Relaxed structures: MgZnAsCl

Hydrostatic pressure was applied to MgZnAsCl. The atoms and the lattice relaxed at each pressure.

MgZnAsCl (P3m1), unstable to distortion according to a learned potential, relaxed in r2SCAN (VASP) (doubtful: the cell's symmetry or starting geometry may have kept it from a lower structure):
{"group": "P3m1", "cell": {"a": 4.345, "c": 6.332}, "sites": [["As", "1b", "1/3", "2/3", 0.8955], ["Cl", "1a", 0, 0, 0.3661], ["Mg", "1a", 0, 0, 0.9544], ["Zn", "1b", "1/3", "2/3", 0.534]]}

MgZnAsCl (P3m1), unstable to distortion according to a learned potential, relaxed in LDA (GPAW) (doubtful: the cell's symmetry or starting geometry may have kept it from a lower structure):
{"group": "P3m1", "cell": {"a": 4.315, "c": 6.007}, "sites": [["As", "1b", "1/3", "2/3", 0.9023], ["Cl", "1a", 0, 0, 0.3751], ["Mg", "1a", 0, 0, 0.9508], ["Zn", "1b", "1/3", "2/3", 0.5217]]}

MgZnAsCl (P3m1), unstable to distortion according to a learned potential, relaxed in LAK (VASP) (doubtful: the cell's symmetry or starting geometry may have kept it from a lower structure):
{"group": "P3m1", "cell": {"a": 4.378, "c": 6.472}, "sites": [["As", "1b", "1/3", "2/3", 0.8938], ["Cl", "1a", 0, 0, 0.3612], ["Mg", "1a", 0, 0, 0.96], ["Zn", "1b", "1/3", "2/3", 0.535]]}

MgZnAsCl (P3m1), unstable to distortion according to a learned potential, relaxed in rev-vdW-DF2 (CP2K) (doubtful: the cell's symmetry or starting geometry may have kept it from a lower structure):
{"group": "P3m1", "cell": {"a": 4.395, "c": 6.348}, "sites": [["As", "1b", "1/3", "2/3", 0.8996], ["Cl", "1a", 0, 0, 0.3652], ["Mg", "1a", 0, 0, 0.9535], ["Zn", "1b", "1/3", "2/3", 0.5317]]}

MgZnAsCl (started in P3m1), at 1.5 GPa, relaxed in r2SCAN (VASP):
{"group": "P-6m2", "cell": {"a": 4.627, "c": 4.925}, "sites": [["As", "1b", 0, 0, 0.5], ["Cl", "1e", "2/3", "1/3", 0], ["Mg", "1f", "2/3", "1/3", 0.5], ["Zn", "1a", 0, 0, 0]]}

MgZnAsCl (started in P3m1), at 1.5 GPa, relaxed in PBEsol (ABINIT):
{"group": "P-6m2", "cell": {"a": 4.592, "c": 4.947}, "sites": [["As", "1b", 0, 0, 0.5], ["Cl", "1e", "2/3", "1/3", 0], ["Mg", "1f", "2/3", "1/3", 0.5], ["Zn", "1a", 0, 0, 0]]}

MgZnAsCl (started in P3m1), at 1.5 GPa, relaxed in LDA (GPAW):
{"group": "P-6m2", "cell": {"a": 4.528, "c": 4.899}, "sites": [["As", "1b", 0, 0, 0.5], ["Cl", "1e", "2/3", "1/3", 0], ["Mg", "1f", "2/3", "1/3", 0.5], ["Zn", "1a", 0, 0, 0]]}

MgZnAsCl (started in P3m1), at 1.5 GPa, relaxed in LAK (VASP):
{"group": "P-6m2", "cell": {"a": 4.68, "c": 4.955}, "sites": [["As", "1b", 0, 0, 0.5], ["Cl", "1e", "2/3", "1/3", 0], ["Mg", "1f", "2/3", "1/3", 0.5], ["Zn", "1a", 0, 0, 0]]}

MgZnAsCl (P3m1), at 3 GPa, relaxed in r2SCAN (VASP):
{"group": "P3m1", "cell": {"a": 4.569, "c": 4.911}, "sites": [["As", "1b", "1/3", "2/3", 0.9374], ["Cl", "1a", 0, 0, 0.4377], ["Mg", "1a", 0, 0, 0.9373], ["Zn", "1b", "1/3", "2/3", 0.4376]]}

MgZnAsCl (P3m1), at 3 GPa, relaxed in PBEsol (ABINIT):
{"group": "P3m1", "cell": {"a": 4.534, "c": 4.93}, "sites": [["As", "1b", "1/3", "2/3", 0.9375], ["Cl", "1a", 0, 0, 0.4377], ["Mg", "1a", 0, 0, 0.9375], ["Zn", "1b", "1/3", "2/3", 0.4373]]}

MgZnAsCl (P3m1), at 3 GPa, relaxed in LDA (GPAW):
{"group": "P3m1", "cell": {"a": 4.477, "c": 4.882}, "sites": [["As", "1b", "1/3", "2/3", 0.9375], ["Cl", "1a", 0, 0, 0.4375], ["Mg", "1a", 0, 0, 0.9374], ["Zn", "1b", "1/3", "2/3", 0.4376]]}

MgZnAsCl (started in P3m1), at 3 GPa, relaxed in LAK (VASP):
{"group": "P-6m2", "cell": {"a": 4.618, "c": 4.943}, "sites": [["As", "1b", 0, 0, 0.5], ["Cl", "1e", "2/3", "1/3", 0], ["Mg", "1f", "2/3", "1/3", 0.5], ["Zn", "1a", 0, 0, 0]]}

MgZnAsCl (started in P3m1), at 4.5 GPa, relaxed in r2SCAN (VASP):
{"group": "P-6m2", "cell": {"a": 4.52, "c": 4.898}, "sites": [["As", "1b", 0, 0, 0.5], ["Cl", "1e", "2/3", "1/3", 0], ["Mg", "1f", "2/3", "1/3", 0.5], ["Zn", "1a", 0, 0, 0]]}

MgZnAsCl (started in P3m1), at 4.5 GPa, relaxed in PBEsol (ABINIT):
{"group": "P-6m2", "cell": {"a": 4.486, "c": 4.912}, "sites": [["As", "1b", 0, 0, 0.5], ["Cl", "1e", "2/3", "1/3", 0], ["Mg", "1f", "2/3", "1/3", 0.5], ["Zn", "1a", 0, 0, 0]]}

MgZnAsCl (started in P3m1), at 4.5 GPa, relaxed in LDA (GPAW):
{"group": "P-6m2", "cell": {"a": 4.433, "c": 4.865}, "sites": [["As", "1b", 0, 0, 0.5], ["Cl", "1e", "2/3", "1/3", 0], ["Mg", "1f", "2/3", "1/3", 0.5], ["Zn", "1a", 0, 0, 0]]}

MgZnAsCl (started in P3m1), at 4.5 GPa, relaxed in LAK (VASP):
{"group": "P-6m2", "cell": {"a": 4.56, "c": 4.933}, "sites": [["As", "1b", 0, 0, 0.5], ["Cl", "1e", "2/3", "1/3", 0], ["Mg", "1f", "2/3", "1/3", 0.5], ["Zn", "1a", 0, 0, 0]]}
